Trigonal InGaAl5As7 from first principles

This crystal was modelled from InGaAl5P7 (R3m; itself made from AlP by substitution) by replacing P by As.

We optimised the atoms and lattice with plane-wave HSE06 in our DFT code, keeping the symmetry. We then ran r2SCAN+SOC (our DFT code) on the result. For comparison we relaxed it with r2SCAN (our DFT code).

Computing times, on virtual CPUs of a shared AMD EPYC server
Method | k-points | One run
HSE06 (our DFT code) | 4×4×4 | 88 s on 4 CPUs
r2SCAN (our DFT code) | 7×7×7 | 4.2 min on 1 CPU
mTASK (VASP) | 7×7×7 | not given
r2SCAN+SOC (our DFT code) | 7×7×7 | 2.3 min on 4 CPUs
DD-r2SCANH (our DFT code) | 4×4×4 | 68 s on 6 CPUs
One run is the wall time to compute the 14-atom cell from scratch, at fixed geometry with those k-points, plus any analysis of its bands, orbitals and charges, which differs between methods. One run of DD-r2SCANH (our DFT code) leaves out the run for its permittivity. Semilocal runs correct the energies, forces and stresses of HSE06 (our DFT code) for a coarse k-mesh, and a single run's time leaves them out.

The HSE06 k-mesh is coarse, which can put its gap about 0.05 eV off.

The crystal is trigonal, R3m (No. 160, hexagonal axes), with a = 4.060 Å, c = 69.695 Å. Its sites are Al 3a (0, 0, 0.0019), 3a (0, 0, 0.5694), 3a (0, 0, 0.8560), 3a (0, 0, 0.1424), 3a (0, 0, 0.7154); As 3a (0, 0, 0.3238), 3a (0, 0, 0.6045), 3a (0, 0, 0.8913), 3a (0, 0, 0.1778), 3a (0, 0, 0.4644), 3a (0, 0, 0.7507), 3a (0, 0, 0.0373); Ga 3a (0, 0, 0.4290); In 3a (0, 0, 0.2861).

Property | HSE06 | r2SCAN | r2SCAN+SOC
Band gap (eV) | 1.54 | 1.16 | 1.05
Formation energy (eV/atom) | −0.552 | −0.559 | n/a
Volume per atom (Å³) | 23.68 | 23.61 | n/a
Bulk modulus (GPa) | 72 | 72 | n/a

In HSE06 the gap is direct. The machine-learned potential PET-OMAD-S disagrees on the formation energy, giving −0.368 eV/atom. PBEsol in our DFT code disagrees on the formation energy, giving −0.372 eV/atom.

At 0 K, PBEsol in our DFT code finds no imaginary vibration at the zone centre.